Relaxed structures: Cr2PdTe6

A uniaxial stress strained Cr2PdTe6 along [11-20]. Positive strain is tensile. Indices refer to the conventional cell of the ordered crystal (P-31m). On the hexagonal axes of the simpler crystal in which Cr and Pd aren't told apart, [11-20] is of the type <10-10>. The atoms and the rest of the lattice relaxed, so that the only stress is the imposed one.

Cr2PdTe6 (P-31m), spin-polarized, relaxed in r2SCAN+rVV10 (VASP):
{"group": "P-31m", "cell": {"a": 6.776, "c": 5.868}, "sites": [["Cr", "2c", "1/3", "2/3", 0], ["Pd", "1a", 0, 0, 0], ["Te", "6k", 0, 0.3351, 0.2526]]}

Cr2PdTe6 (P-31m), -0.5% uniaxial strain along [11-20], spin-polarized, relaxed in rev-vdW-DF2 (VASP):
{"group": "C2/m", "cell": {"a": 6.696, "b": 11.679, "c": 5.799, "beta": 90.18}, "sites": [["Cr", "4g", 0, 0.3338, 0], ["Pd", "2a", 0, 0, 0], ["Te", "4i", 0.1605, 0.5, 0.2595], ["Te", "8j", 0.1693, 0.1699, 0.2584]]}

Cr2PdTe6 (P-31m), -0.5% uniaxial strain along [11-20], spin-polarized, relaxed in r2SCAN+rVV10 (VASP):
{"group": "C2/m", "cell": {"a": 6.742, "b": 11.758, "c": 5.881, "beta": 90.15}, "sites": [["Cr", "4g", 0, 0.3333, 0], ["Pd", "2a", 0, 0, 0], ["Te", "4i", 0.1643, 0.5, 0.2528], ["Te", "8j", 0.1672, 0.1675, 0.2527]]}

Cr2PdTe6 (P-31m), +0.5% uniaxial strain along [11-20], spin-polarized, relaxed in rev-vdW-DF2 (VASP):
{"group": "C2/m", "cell": {"a": 6.763, "b": 11.626, "c": 5.779, "beta": 90.2}, "sites": [["Cr", "4g", 0, 0.3329, 0], ["Pd", "2a", 0, 0, 0], ["Te", "4i", 0.1605, 0.5, 0.742], ["Te", "8j", 0.1703, 0.1697, 0.741]]}

Cr2PdTe6 (P-31m), +0.5% uniaxial strain along [11-20], spin-polarized, relaxed in r2SCAN+rVV10 (VASP):
{"group": "C2/m", "cell": {"a": 6.81, "b": 11.714, "c": 5.858, "beta": 90.17}, "sites": [["Cr", "4g", 0, 0.3332, 0], ["Pd", "2a", 0, 0, 0], ["Te", "4i", 0.1653, 0.5, 0.7479], ["Te", "8j", 0.1679, 0.1675, 0.7474]]}

Cr2PdTe6 (P-31m), +1% uniaxial strain along [11-20], spin-polarized, relaxed in rev-vdW-DF2 (VASP):
{"group": "C2/m", "cell": {"a": 6.797, "b": 11.603, "c": 5.77, "beta": 90.38}, "sites": [["Cr", "4g", 0, 0.3324, 0], ["Pd", "2a", 0, 0, 0], ["Te", "4i", 0.1605, 0.5, 0.7429], ["Te", "8j", 0.1707, 0.1695, 0.7408]]}

Cr2PdTe6 (P-31m), +1% uniaxial strain along [11-20], spin-polarized, relaxed in r2SCAN+rVV10 (VASP):
{"group": "C2/m", "cell": {"a": 6.844, "b": 11.685, "c": 5.848, "beta": 90.33}, "sites": [["Cr", "4g", 0, 0.3328, 0], ["Pd", "2a", 0, 0, 0], ["Te", "4i", 0.1657, 0.5, 0.7488], ["Te", "8j", 0.1686, 0.1674, 0.747]]}

Cr2PdTe6 (P-31m), +1% uniaxial strain along [11-20], other dimensions held, spin-polarized, relaxed in rev-vdW-DF2 (VASP):
{"group": "C2/m", "cell": {"a": 6.797, "b": 11.656, "c": 5.789, "beta": 90.0}, "sites": [["Cr", "4g", 0, 0.3324, 0], ["Pd", "2a", 0, 0, 0], ["Te", "4i", 0.1617, 0.5, 0.2556], ["Te", "8j", 0.1712, 0.1694, 0.2581]]}

Cr2PdTe6 (P-31m), +1% uniaxial strain along [11-20], other dimensions held, spin-polarized, relaxed in r2SCAN+rVV10 (VASP):
{"group": "C2/m", "cell": {"a": 6.844, "b": 11.736, "c": 5.868, "beta": 90.0}, "sites": [["Cr", "4g", 0, 0.333, 0], ["Pd", "2a", 0, 0, 0], ["Te", "4i", 0.1668, 0.5, 0.2502], ["Te", "8j", 0.1689, 0.1673, 0.2515]]}
